SrSnZnSb2 (Cmc21)

SrSnZnSb2 was modelled from BaSnZnSb2 (Cmc21) by replacing Ba by Sr.

How was it computed?
VASP relaxed the cell in r2SCAN, with PBE PAW potentials (Zn, Sr_sv, Sn_d, Sb), a 520 eV cutoff, Gaussian smearing of 0.1 eV. That geometry also served for the hybrid HSE06 (VASP). A copy was also relaxed with PBEsol (VASP).

Computing times, on virtual CPUs of a shared AMD EPYC server
Method | k-points | One run
r2SCAN (VASP) | 7×7×4 | not given
r2SCAN (GPAW) | 7×7×4 | 25 min on 8 CPUs
PBEsol (VASP) | 7×7×4 | not given
OFR2 (VASP) | 7×7×4 | not given
HSE06 (VASP) | 6×6×4 | not given
One run is the wall time to compute the 10-atom cell from scratch, at fixed geometry with those k-points, plus any analysis of its bands, orbitals and charges, which differs between methods. HSE06 (VASP) takes its exact exchange from every second k-point along each axis.

HSE06 tends to make a metal's bands too wide and its moments too large, so a GGA is often nearer to measurement. The density of states is a broadened average over interpolated bands, and can be 20% or more from the value at the Fermi level itself. The k-mesh alone can make changes of about 3% in the density of states, so its trend here is hardly resolved.

Where are the atoms?
The crystal is orthorhombic (Cmc21). Its primitive cell in extended XYZ format, in Å:
10
Lattice="2.3613 -8.6249 0 2.3613 8.6249 0 0 0 7.343" pbc="T T T"
Zn 2.361 -1.79 4.568
Zn 2.361 1.79 0.897
Sn 2.361 -8.125 5.846
Sn 2.361 8.125 2.175
Sb 2.361 -5.625 0.109
Sb 2.361 5.625 3.781
Sb 2.361 -0.835 7.179
Sb 2.361 0.835 3.508
Sr 2.361 -5.389 3.637
Sr 2.361 5.389 7.309

What does the calculation predict?
Property | Method and value
Formation energy (eV/atom) | r2SCAN gives −0.467, PBEsol gives −0.411
Volume per atom (Å³) | r2SCAN gives 29.91, PBEsol gives 28.15
Density of states within 0.4 eV of E_F (states/eV per atom) | r2SCAN gives 0.13, HSE06 gives 0.09, PBEsol gives 0.19

It has no band gap in r2SCAN. It has none in HSE06 either.

What is known of its stability?
At 0 K, the machine-learned potential MACE-MPA-0 finds no imaginary vibration in a supercell of 20 atoms.